Crystal record: Ti6In2C (Fm-3m)

This crystal was modelled from V6Al2C (Immm) by replacing V by Ti, then replacing Al by In.

How was it computed?
Structure relaxed by r2SCAN in the program VASP. Also run on that structure: LAK (VASP). Relaxed separately: PBEsol (VASP) and the machine-learned potential MACE-MPA-0.

Computing times, on virtual CPUs of a shared AMD EPYC server
Method | k-points | One run
r2SCAN (VASP) | 8×8×8 | not given
r2SCAN (GPAW) | 8×8×8 | 7.6 min on 8 CPUs
PBEsol (VASP) | 8×8×8 | not given
LAK (VASP) | 8×8×8 | not given
MACE-MPA-0 | n/a | under 1 s on 1 CPU
PBEsol+DMFT (w2dynamics) | 10×10×10 | not given
One run is the wall time to compute the 9-atom cell from scratch, at fixed geometry with those k-points, plus any analysis of its bands, orbitals and charges, which differs between methods. DMFT's k-points and times are for primitive cells, which can have fewer atoms, and one run covers its bands and all the iterations of its loop.

r2SCAN tends to overstate a metal's moments. The formation energy's elemental references include diamond-cubic C. The density of states is a broadened average over interpolated bands, and can be 20% or more from the value at the Fermi level itself. The spins were started parallel, and another order may lie lower.

Where are the atoms?
The crystal is cubic (Fm-3m). Its primitive cell in extended XYZ format, in Å:
9
Lattice="-2.9825 2.9825 4.218 2.9825 -2.9825 4.218 2.9825 2.9825 -4.218" pbc="T T T"
C 0 0 0
In 2.983 0 2.109
In 0 2.983 2.109
Ti 0 0 2.131
Ti 0 0 6.305
Ti 1.507 1.507 0
Ti 1.476 1.476 4.218
Ti -1.476 1.476 4.218
Ti 1.476 -1.476 4.218

What is known of its stability?
At 0 K, MACE-MPA-0 finds no imaginary vibration in a supercell of 72 atoms.

What does the calculation predict?
Property | r2SCAN | PBEsol | MACE-MPA-0 | LAK
Formation energy (eV/atom) | −0.436 | −0.384 | −0.358 | n/a
Spin moment per atom (μB) | 0.61 | 0.23 | n/a | 0.65
Volume per atom (Å³) | 16.68 | 16.01 | 16.46 | n/a
Bulk modulus (GPa) | n/a | n/a | 109 | n/a
Density of states at E_F (states/eV per atom) | 0.76 | 1.33 | n/a | 0.63

It has no band gap in r2SCAN, and the states at the Fermi level are mainly Ti d. Dynamical mean-field theory (PBEsol+DMFT in w2dynamics; U = 3.7 eV and J = 0.57 eV on Ti d) describes the paramagnet at 600 K. Such results depend on U and J. The paramagnet is a Fermi liquid. It has a mass enhancement of 1.3 and no large unscreened d moment.